Crystal record: TiNb2MoC4 (I-4m2)

TiNb2MoC4 was modelled from TiNb2TaC4 (I-4m2; itself made from TaC by substitution) by replacing Ta by Mo.

Method
We optimised the atoms and lattice with plane-wave PBEsol, keeping the symmetry. For comparison we relaxed it with the machine-learned potential MACE-MPA-0 and r2SCAN.

Computing times, on virtual CPUs of a shared Intel Xeon (Granite Rapids) server
Method | k-points | Work | Runs | Total CPU time
PBEsol | 12×12×12 | 5 cells of 8 atoms, relaxed, some with phonons, elastic constants and resistivity | 160 | 60 h
r2SCAN | 12×12×12 | 5 cells of 8 atoms, relaxed, some with phonons and elastic constants | 90 | 14 h
MACE-MPA-0 | n/a | 5 cells of 8 atoms, relaxed, some with phonons and elastic constants | 138 | 2.2 min
This crystal was computed as one of a series. A total includes any relaxation, mostly from another method's geometry, and further runs for band edges, spin states, other properties or references, whose cells and meshes can differ.

A machine-learned potential finds that this structure, once disturbed, distorts and gains at least 5 meV per atom. The formation energy's elemental references include diamond-cubic C. The density of states is a broadened average over interpolated bands, and can be 20% or more from the value at the Fermi level itself.

Properties
Property | Method and value
Formation energy (eV/atom) | PBEsol gives −0.563, MACE-MPA-0 gives −0.491, r2SCAN gives −0.615
Volume per atom (Å³) | PBEsol gives 10.51, MACE-MPA-0 gives 10.85, r2SCAN gives 10.74
Bulk modulus (GPa) | PBEsol gives 319, MACE-MPA-0 gives 323, r2SCAN gives 310
Density of states at E_F (states/eV per atom) | PBEsol gives 0.40, r2SCAN gives 0.40
Shear modulus (GPa) | PBEsol gives 211, MACE-MPA-0 gives 182, r2SCAN gives 209

It has no band gap in PBEsol, and the states at the Fermi level are mainly Nb d, Mo d and C p.

Stability
At 0 K, PBEsol finds no imaginary vibration at the zone centre.

Structure
data_TiNb2MoC4
_symmetry_space_group_name_H-M 'I-4m2'
_symmetry_Int_Tables_number 119
_cell_length_a 4.384
_cell_length_b 4.384
_cell_length_c 8.747
_cell_angle_alpha 90
_cell_angle_beta 90
_cell_angle_gamma 90
loop_
_atom_site_label
_atom_site_fract_x
_atom_site_fract_y
_atom_site_fract_z
C1 0 0 0.25
C2 0.5 0 0.0039
Ti1 0.5 0 0.25
Nb1 0 0 0
Nb2 0 0.5 0.25
Mo1 0 0 0.5